Relaxed structures: RhSn2

In RhSn2, every Sn atom was replaced by Ga, Ge or Pb. Each began in the structure of RhSn2, and the atoms and the lattice relaxed within its symmetry.

RhSn2 (Fm-3m), relaxed in LDA (GPAW):
{"group": "Fm-3m", "cell": {"a": 6.268}, "sites": [["Rh", "4a", 0, 0, 0], ["Sn", "8c", 0.25, 0.25, 0.25]]}

RhSn2 (Fm-3m), relaxed in vdW-DF3-opt2 (Quantum ESPRESSO):
{"group": "Fm-3m", "cell": {"a": 6.359}, "sites": [["Rh", "4a", 0, 0, 0], ["Sn", "8c", 0.25, 0.25, 0.25]]}

RhGa2 (Fm-3m), relaxed in PBEsol (Quantum ESPRESSO):
{"group": "Fm-3m", "cell": {"a": 5.831}, "sites": [["Ga", "8c", 0.25, 0.25, 0.25], ["Rh", "4a", 0, 0, 0]]}

RhGa2 (Fm-3m), relaxed in rSCAN (GPAW):
{"group": "Fm-3m", "cell": {"a": 5.838}, "sites": [["Ga", "8c", 0.25, 0.25, 0.25], ["Rh", "4a", 0, 0, 0]]}

RhGa2 (Fm-3m), relaxed in LDA (SIESTA):
{"group": "Fm-3m", "cell": {"a": 5.805}, "sites": [["Ga", "8c", 0.25, 0.25, 0.25], ["Rh", "4a", 0, 0, 0]]}

RhGe2 (Fm-3m), relaxed in PBEsol (Quantum ESPRESSO):
{"group": "Fm-3m", "cell": {"a": 5.87}, "sites": [["Ge", "8c", 0.25, 0.25, 0.25], ["Rh", "4a", 0, 0, 0]]}

RhGe2 (Fm-3m), relaxed in LDA (GPAW):
{"group": "Fm-3m", "cell": {"a": 5.828}, "sites": [["Ge", "8c", 0.25, 0.25, 0.25], ["Rh", "4a", 0, 0, 0]]}

RhGe2 (Fm-3m), relaxed in vdW-DF3-opt2 (Quantum ESPRESSO):
{"group": "Fm-3m", "cell": {"a": 5.892}, "sites": [["Ge", "8c", 0.25, 0.25, 0.25], ["Rh", "4a", 0, 0, 0]]}

RhGe2 (Fm-3m), relaxed in rSCAN (GPAW):
{"group": "Fm-3m", "cell": {"a": 5.886}, "sites": [["Ge", "8c", 0.25, 0.25, 0.25], ["Rh", "4a", 0, 0, 0]]}

RhGe2 (Fm-3m), relaxed in HSE06 (VASP):
{"group": "Fm-3m", "cell": {"a": 5.87}, "sites": [["Ge", "8c", 0.25, 0.25, 0.25], ["Rh", "4a", 0, 0, 0]]}

RhPb2 (Fm-3m), relaxed in r2SCAN (VASP):
{"group": "Fm-3m", "cell": {"a": 6.621}, "sites": [["Pb", "8c", 0.25, 0.25, 0.25], ["Rh", "4a", 0, 0, 0]]}

RhPb2 (Fm-3m), relaxed in PBEsol (Quantum ESPRESSO):
{"group": "Fm-3m", "cell": {"a": 6.578}, "sites": [["Pb", "8c", 0.25, 0.25, 0.25], ["Rh", "4a", 0, 0, 0]]}

RhPb2 (Fm-3m), relaxed in rSCAN (GPAW):
{"group": "Fm-3m", "cell": {"a": 6.623}, "sites": [["Pb", "8c", 0.25, 0.25, 0.25], ["Rh", "4a", 0, 0, 0]]}

RhPb2 (Fm-3m), relaxed in LDA (SIESTA):
{"group": "Fm-3m", "cell": {"a": 6.552}, "sites": [["Pb", "8c", 0.25, 0.25, 0.25], ["Rh", "4a", 0, 0, 0]]}

RhGa2 (Fm-3m), held on the lattice of RhSn2, relaxed in r2SCAN (VASP):
{"group": "Fm-3m", "cell": {"a": 6.352}, "sites": [["Ga", "8c", 0.25, 0.25, 0.25], ["Rh", "4a", 0, 0, 0]]}

RhGa2 (Fm-3m), held on the lattice of RhSn2, relaxed in PBEsol (Quantum ESPRESSO):
{"group": "Fm-3m", "cell": {"a": 6.327}, "sites": [["Ga", "8c", 0.25, 0.25, 0.25], ["Rh", "4a", 0, 0, 0]]}

RhGa2 (Fm-3m), held on the lattice of RhSn2, relaxed in rSCAN (GPAW):
{"group": "Fm-3m", "cell": {"a": 6.353}, "sites": [["Ga", "8c", 0.25, 0.25, 0.25], ["Rh", "4a", 0, 0, 0]]}

RhGa2 (Fm-3m), held on the lattice of RhSn2, relaxed in LDA (SIESTA):
{"group": "Fm-3m", "cell": {"a": 6.309}, "sites": [["Ga", "8c", 0.25, 0.25, 0.25], ["Rh", "4a", 0, 0, 0]]}
